GaAl5As2P4 (Pm)

This crystal was built from GaAl5As6 (Pmm2; itself made from AlAs by substitution) by replacing 66.7% of the As by P in an ordered pattern.

PBE: plane-wave DFT (VASP), gave the structure
PBE0: hybrid DFT (VASP), at the PBE geometry
PET-OMAD-S: machine-learned potential, relaxed for itself
r2SCAN: meta-GGA DFT (GPAW), at the PBE geometry

Computing times, on virtual CPUs of a shared server
Method | k-points | One run
PBE (VASP) | 7×2×5 | not given
r2SCAN (GPAW) | 7×2×5 | 3.3 min on 4 CPUs
PBE0 (VASP) | 4×1×3 | not given
PET-OMAD-S | n/a | under 1 s on 1 CPU
One run is the wall time to compute the 12-atom cell from scratch, at fixed geometry with those k-points, plus any analysis of its bands, orbitals and charges, which differs between methods.

The formation energy's elemental references include orthorhombic P.

The crystal is monoclinic (Pm). Its primitive cell in fractional coordinates:
a, b, c = 3.947, 11.844, 5.575 Å; α, β, γ = 89.99°, 90°, 90°
Al 0 0.1621 0.9939
Al 0.5 0.0045 0.4941
Al 0 0.8334 0.0118
Al 0.5 0.6623 0.4941
Al 0.5 0.3334 0.5121
Ga 0 0.5046 0.9943
P 0.5 0.1657 0.7503
P 0 0.0009 0.2505
P 0 0.6662 0.2513
P 0.5 0.5009 0.749
As 0.5 0.8334 0.7489
As 0 0.3328 0.2496

Ga has 1 As at 2.48 and 3 P at 2.39 to 2.40 Å.

Band gap (eV): PBE gives 1.49, PBE0 gives 2.89, r2SCAN gives 1.83
Formation energy (eV/atom): PBE gives −0.545, PET-OMAD-S gives −0.493
Volume per atom (Å³): PBE gives 21.72, PET-OMAD-S gives 21.18
Bulk modulus (GPa): PET-OMAD-S gives 77
Harmonic-mean hole mass (m_e): PBE gives 0.29

In PBE the gap is nearly direct; the valence edge is mainly As p and P p.

At 0 K, PET-OMAD-S finds no imaginary vibration in a supercell of 48 atoms. Its PBE energy of mixing from GaAl5As6 and GaAl5P6 in the Pmm2 structure is +6 meV/atom.